Magnetic moments of HoCr2Al10 (Cmcm)

The starting structure is that of PrRu2Al10 (Cmcm), with Pr replaced by Ho, and Ru replaced by Cr.

VASP relaxed the atoms and the lattice in PBE, with PBE PAW potentials (Al, Cr_pv, Ho_3), a 520 eV cutoff, Gaussian smearing of 0.1 eV and 4×4×3 k-points along the computed cell's own vectors. The spins are collinear and spin–orbit coupling is left out, so no moment has an orbital part. An atom's moment is the part within a sphere round it, so the atoms' moments needn't add up to the cell's. In a test, such moments on V to Ni lay typically 0.2 to 0.4 μB from measured ordered moments. In a test, a search of spin orders like the one below ended with antiparallel spins for three in four known antiferromagnets, and with parallel ones for seven in eight ferromagnets.

Computing times, on virtual CPUs of a shared Intel Xeon server
Method | k-points | Work | Runs | Total CPU time
PBE (VASP) | 4×4×3 | 1 cell of 26 atoms, relaxed | 5 | 3.2 h
A total includes any relaxation, mostly from another method's geometry, and further runs for band edges, spin states, other properties or references, whose cells and meshes can differ.

The 4f electrons of Ho are frozen in the core, as in Ho³⁺, so no computed moment includes theirs. By Hund's rules the free ion has 10 μB, from spin and orbit together, and a crystal's field can lower that. The PBE formation energy is against the pure elements, each relaxed by the same method, and has no fitted corrections. In a test on known compounds, such values lay typically 0.05 eV per atom from measured enthalpies, and over 0.18 in one case of ten. It doesn't show whether the crystal is stable against other compounds.

Net spin moment of the 26-atom cell, without the 4f electrons of Ho: PBE gives 6.86 μB
Formation energy: PBE gives −0.201 eV/atom
Volume: PBE gives 16.50 Å³ per atom

In PBE the state given has parallel spins, and no gap or one of under 0.1 eV. Its spins started with sizes of 3 μB on Cr. The crystal was first relaxed from a start with parallel spins, and two other patterns of signs were then tried at that geometry. The first state is the one given. The nearest other had antiparallel spins that cancel, and lay 32 meV per atom of Cr above it. An order that wasn't tried may lie lower. The relaxation kept the symmetry of the atoms and their starting spins. Any distortions of under 0.02 Å were then averaged out.

The crystal is orthorhombic (Cmcm). Its 26-atom cell in fractional coordinates:
a, b, c = 6.888, 6.888, 9.131 Å; α, β, γ = 90°, 90°, 97.9°
Al 0.4086 0.1363 0.75
Al 0.1363 0.4086 0.25
Al 0.5914 0.8637 0.25
Al 0.8637 0.5914 0.75
Al 0.5219 0.7815 0.75
Al 0.7815 0.5219 0.25
Al 0.4781 0.2185 0.25
Al 0.2185 0.4781 0.75
Al 0.8468 0.1532 0.4023
Al 0.1532 0.8468 0.5977
Al 0.8468 0.1532 0.0977
Al 0.1532 0.8468 0.9023
Al 0.625 0.375 0.539
Al 0.375 0.625 0.461
Al 0.625 0.375 0.961
Al 0.375 0.625 0.039
Al 0.7723 0.7723 0
Al 0.7723 0.7723 0.5
Al 0.2277 0.2277 0
Al 0.2277 0.2277 0.5
Cr 0.5 0 0
Cr 0 0.5 0
Cr 0.5 0 0.5
Cr 0 0.5 0.5
Ho 0.8705 0.1295 0.75
Ho 0.1295 0.8705 0.25

Spin moments in μB, without the 4f electrons of Ho, in the same order of atoms:
PBE: −0.01 −0.01 −0.01 −0.01 −0.01 −0.01 −0.01 −0.01 −0.02 −0.02 −0.02 −0.02 −0.01 −0.01 −0.01 −0.01 −0.02 −0.02 −0.02 −0.02 1.70 1.70 1.70 1.70 −0.06 −0.06